Crystal record: NiCuTe (P4/nmm)

The starting structure is a calculated one from the Alexandria database (agm003270341).

How was it computed?
Structure relaxed by r2SCAN in our DFT code. Relaxed separately: the hybrid HSE06 (our DFT code).

Computing times, on virtual CPUs of a shared AMD EPYC server
Method | k-points | One run
r2SCAN (our DFT code) | 9×9×7 | 52 s on 1 CPU
r2SCAN+rVV10 (our DFT code) | 9×9×7 | 32 s on 1 CPU
HSE06 (our DFT code) | 7×7×6 | 52 s on 4 CPUs
HISS (our DFT code) | 7×7×6 | 56 s on 4 CPUs
PBEsol+DMFT (w2dynamics) | 10×10×8 | not given
One run is the wall time to compute the 6-atom cell from scratch, at fixed geometry with those k-points, plus any analysis of its bands, orbitals and charges, which differs between methods. DMFT's k-points and times are for primitive cells, which can have fewer atoms, and one run covers its bands and all the iterations of its loop.

The properties listed below are for a state with no moment on Ni. The plasma energy is the unscreened one, from the bands' slopes on the Fermi surface, which was sampled on a fine grid of its own, and not on the k-mesh. It is not the plasmon's energy, which is shifted by transitions between bands. Among metals that have been measured, Drude fits to optical data mostly come within 10% of such values for simple and noble metals. They are up to about 40% lower for transition metals and their compounds, and lower still for strongly correlated ones. The mean over directions is a root mean square. The resistivity is only the part that phonons cause in a perfect, ordered crystal, by the Boltzmann equation with harmonic phonons and no thermal expansion. In tests, half of 74 compounds measured 1.1 to 2 times r2SCAN's value, or 1.2 to 2.1 times PBEsol's, in part from their defects. A quarter measured more, carbides often several times as much, and a few about a third less than was computed. The mean over directions is the inverse of the mean conductivity, and is near a polycrystal's value. HSE06 tends to make a metal's bands too wide and its moments too large, so a GGA is often nearer to measurement.

Where are the atoms?
The crystal is tetragonal, P4/nmm (No. 129, origin choice 1), with a = 4.068 Å, c = 5.783 Å. Its sites are Ni 2a (0, 0, 0); Cu 2c (1/2, 0, 0.265); Te 2c (0, 1/2, 0.275).

What does the calculation predict?
Formation energy (eV/atom): r2SCAN gives −0.052, HSE06 gives −0.182
Volume per atom (Å³): r2SCAN gives 15.95, HSE06 gives 15.97
Resistivity from phonons at 300 K (mean over directions), in μΩ cm: r2SCAN gives 30.8
Drude plasma energy (mean over directions), in eV: r2SCAN gives 4.47

It has no band gap in r2SCAN. It has none in HSE06 or HISS either. MS-PBEl in the program VASP has no result, as its relaxation didn't settle in 14 steps. Dynamical mean-field theory (PBEsol+DMFT in w2dynamics; U = 8.5 eV and J = 0.93 eV on Ni d; a static U of 2 eV on Te p) describes the paramagnet at 600 K. Such results depend on U and J, and some true Mott insulators stay metals. The paramagnet is a Fermi liquid. It has a mass enhancement of 1.2 and no large unscreened d moment.

What is known of its stability?
At 0 K, r2SCAN finds no imaginary vibration in a supercell of 108 atoms.